Computed properties of Re5Ga (Cmmm)

Re5Ga was derived from Mn5Ga (Cmmm) by replacing Mn by Re.

Our DFT code relaxed the cell in PBEsol, with our DFT code's soft PAW datasets, plane waves to 420 eV, Gaussian smearing of 0.1 eV. A copy was also relaxed with the machine-learned potential MACE-MPA-0.

Computing times, on virtual CPUs of a shared AMD EPYC server
Method | k-points | One run
PBEsol (our DFT code) | 10×10×10 | 42 s on 1 CPU
TM (VASP) | 10×10×10 | not given
r2SCAN (VASP) | 10×10×10 | not given
MACE-MPA-0 | n/a | under 1 s on 1 CPU
One run is the wall time to compute the 6-atom cell from scratch, at fixed geometry with those k-points, plus any analysis of its bands, orbitals and charges, which differs between methods.

The density of states is a broadened average over interpolated bands, and can be 20% or more from the value at the Fermi level itself.

The crystal is orthorhombic (Cmmm). Its primitive cell in fractional coordinates:
a, b, c = 5.914, 5.914, 3.961 Å; α, β, γ = 90°, 90°, 141.04°
Re 0 0 0
Re 0.6664 0.3336 0
Re 0.3336 0.6664 0
Re 0.8278 0.1722 0.5
Re 0.1722 0.8278 0.5
Ga 0.5 0.5 0.5

Property | PBEsol | MACE-MPA-0
Formation energy (eV/atom) | 0.171 | 0.151
Volume per atom (Å³) | 14.52 | 15.05
Bulk modulus (GPa) | 323 | 264
Density of states at E_F (states/eV per atom) | 0.95 | n/a
Shear modulus (GPa) | 79 | 38
Debye temperature from elasticity (K) | 280 | 197
Highest phonon at Γ (cm⁻¹) | 212 | 176

It has no band gap in PBEsol, and the states at the Fermi level are mainly Re d. The hybrid HISS in our DFT code has no result, as its electronic state failed the program's own checks. The hybrid HSE06 in our DFT code has no result, as its electronic state failed the program's own checks.

At 0 K, PBEsol finds no imaginary vibration at the zone centre, though MACE-MPA-0 finds it unstable, with imaginary vibration at the zone centre (down to 30i cm⁻¹). In PBEsol it is unstable against its elements.